Relaxed structures: BaTiO3

The amount of Ni in strained BaTiO3 was varied, by putting it in place of one Ti atom in cells of 30 and 20 atoms. In each cell the atoms and the lattice normal to the strained plane relaxed.

Ni substituting for Ti in BaTiO3 (Amm2), under +1% of biaxial strain in the (001) plane, 16.7% Ni, relaxed in LDA (VASP):
30
Lattice="-3.9739 -5.6612 -0.0008 3.9739 -5.6612 -0.0008 0 -2.8293 8.2809" pbc="T T T"
Ti -1.987 -8.477 0.05
Ba -3.959 -5.659 0.01
Ba -0.015 -5.659 0.01
Ti -1.987 -2.839 0.019
O 1.987 -7.081 1.345
O 1.987 -4.228 1.331
O -1.987 -7.066 1.358
O -1.987 -4.257 1.369
O 0.021 -11.323 2.723
Ni -1.987 -5.659 2.742
O -0.021 -5.661 2.724
Ba 0.006 -8.496 2.758
Ti 1.987 -5.672 2.783
Ba -0.006 -2.835 2.759
O 1.987 -7.067 4.101
O -1.987 -7.035 4.07
O -1.987 -4.297 4.072
O 1.987 -4.253 4.092
Ba 0.034 -11.32 5.476
Ti -1.987 -8.497 5.528
O 0.006 -8.492 5.486
Ti 1.987 -8.48 5.549
Ba -0.034 -5.659 5.477
O -0.006 -2.831 5.487
O -1.987 -9.871 6.839
O 1.987 -9.914 6.879
O -1.987 -7.083 6.867
O 1.987 -7.101 6.85
O -0.007 -11.319 8.246
O 0.007 -5.658 8.247

Ni substituting for Ti in BaTiO3 (Amm2), under +1% of biaxial strain in the (001) plane, 25% Ni, relaxed in LDA (VASP):
{"group": "Fmm2", "cell": {"a": 7.948, "b": 11.322, "c": 11.013}, "sites": [["Ba", "8b", 0.25, 0.25, 0.0008], ["Ba", "8d", 0.2456, 0, 0.7467], ["Ni", "4a", 0, 0, 0.4988], ["O", "8b", 0.25, 0.25, 0.2481], ["O", "8c", 0, 0.1203, 0.6177], ["O", "8c", 0, 0.1246, 0.1226], ["O", "8c", 0, 0.1252, 0.3723], ["O", "8c", 0, 0.1256, 0.8723], ["O", "8d", 0.2473, 0, 0.4961], ["Ti", "4a", 0, 0, 0.9994], ["Ti", "8c", 0, 0.2451, 0.2541]]}
